Crystal record: Cd2Zr2P3Cl3 (C2/m)

Cd2Zr2P3Cl3 was built from Cd2Ti2P3Cl3 (C2/m; itself made from Bi2Te3 by substitution) by replacing Ti by Zr.

How was it computed?
The DFT code relaxed the cell in PBE+D3(BJ), with the DFT code's soft PAW datasets, plane waves to 420 eV, Gaussian smearing of 0.1 eV. That geometry also served for the hybrid HSE06.

Computing times, on virtual CPUs of a shared Intel Xeon (Granite Rapids) server
Method | k-points | One run
PBE+D3(BJ) | 8×5×8 | 3.5 min on 1 CPU
r2SCAN+D3(BJ) | 8×5×8 | 3.9 min on 1 CPU
HSE06 | 5×3×5 | 3.4 min on 4 CPUs
One run is the wall time to compute the 10-atom cell from scratch, at fixed geometry with those k-points, plus any analysis of its bands, orbitals and charges, which differs between methods.

A machine-learned potential finds that this structure, once disturbed, distorts and gains at least 11 meV per atom. The HSE06 k-mesh misses a band edge, which was reached by a step of 0.26 eV along the PBE+D3(BJ) bands. The formation energy's elemental references include orthorhombic P.

Where are the atoms?
The crystal is monoclinic (C2/m). Its primitive cell in JSON:
{"lattice_angstrom": [[0.0, 3.7468, 0.0], [-0.7148, 0.0, 6.7267], [8.8996, -1.8734, 0.0379]], "species": ["P", "P", "P", "Cl", "Cl", "Cl", "Zr", "Zr", "Cd", "Cd"], "fractional": [[0.0, 0.0, 0.0], [0.3148, 0.1491, 0.6296], [0.6852, 0.8509, 0.3704], [0.1571, 0.4043, 0.3142], [0.5, 0.5, 0.0], [0.8429, 0.5957, 0.6858], [0.9007, 0.2616, 0.8015], [0.0993, 0.7384, 0.1985], [0.6012, 0.1337, 0.2024], [0.3988, 0.8663, 0.7976]]}

What does the calculation predict?
Band gap (eV): PBE+D3(BJ) gives 0.80, HSE06 gives 1.48
Formation energy (eV/atom): PBE+D3(BJ) gives −0.798
Volume per atom (Å³): PBE+D3(BJ) gives 22.44
Harmonic-mean electron mass (m_e): PBE+D3(BJ) gives 0.778

In PBE+D3(BJ) the gap is direct; the conduction edge is mainly Zr d.

What is known of its stability?
At 0 K, the machine-learned potential SevenNet-0+D3(BJ) finds it unstable against strain.